Relaxed structures: PbSb2O6

Hydrostatic pressure was applied to PbSb2O6. The atoms and the lattice relaxed at each pressure.

PbSb2O6 (P-31m), relaxed in LDA (GPAW):
{"group": "P-31m", "cell": {"a": 5.269, "c": 5.269}, "sites": [["O", "6k", 0, 0.3788, 0.2918], ["Pb", "1a", 0, 0, 0], ["Sb", "2d", "1/3", "2/3", 0.5]]}

PbSb2O6 (P-31m), relaxed in vdW-DF-cx (SIESTA):
{"group": "P-31m", "cell": {"a": 5.432, "c": 5.363}, "sites": [["O", "6k", 0, 0.3813, 0.2852], ["Pb", "1a", 0, 0, 0], ["Sb", "2d", "1/3", "2/3", 0.5]]}

PbSb2O6 (P-31m), at 3 GPa, relaxed in PBEsol (VASP):
{"group": "P-31m", "cell": {"a": 5.313, "c": 5.244}, "sites": [["O", "6k", 0, 0.3791, 0.2873], ["Pb", "1a", 0, 0, 0], ["Sb", "2d", "1/3", "2/3", 0.5]]}

PbSb2O6 (P-31m), at 3 GPa, relaxed in vdW-DF-cx (SIESTA):
{"group": "P-31m", "cell": {"a": 5.41, "c": 5.218}, "sites": [["O", "6k", 0, 0.3825, 0.2795], ["Pb", "1a", 0, 0, 0], ["Sb", "2d", "1/3", "2/3", 0.5]]}

PbSb2O6 (P-31m), at 6 GPa, relaxed in PBEsol (VASP):
{"group": "P-31m", "cell": {"a": 5.295, "c": 5.136}, "sites": [["O", "6k", 0, 0.38, 0.283], ["Pb", "1a", 0, 0, 0], ["Sb", "2d", "1/3", "2/3", 0.5]]}

PbSb2O6 (P-31m), at 6 GPa, relaxed in LDA (GPAW):
{"group": "P-31m", "cell": {"a": 5.235, "c": 5.054}, "sites": [["O", "6k", 0, 0.381, 0.2833], ["Pb", "1a", 0, 0, 0], ["Sb", "2d", "1/3", "2/3", 0.5]]}

PbSb2O6 (P-31m), at 6 GPa, relaxed in vdW-DF-cx (SIESTA):
{"group": "P-31m", "cell": {"a": 5.393, "c": 5.09}, "sites": [["O", "6k", 0, 0.384, 0.2742], ["Pb", "1a", 0, 0, 0], ["Sb", "2d", "1/3", "2/3", 0.5]]}

PbSb2O6 (P-31m), at 12 GPa, relaxed in PBEsol (VASP):
{"group": "P-31m", "cell": {"a": 5.27, "c": 4.942}, "sites": [["O", "6k", 0, 0.3825, 0.2749], ["Pb", "1a", 0, 0, 0], ["Sb", "2d", "1/3", "2/3", 0.5]]}

PbSb2O6 (P-31m), at 12 GPa, relaxed in vdW-DF-cx (SIESTA):
{"group": "P-31m", "cell": {"a": 5.365, "c": 4.879}, "sites": [["O", "6k", 0, 0.3867, 0.2651], ["Pb", "1a", 0, 0, 0], ["Sb", "2d", "1/3", "2/3", 0.5]]}
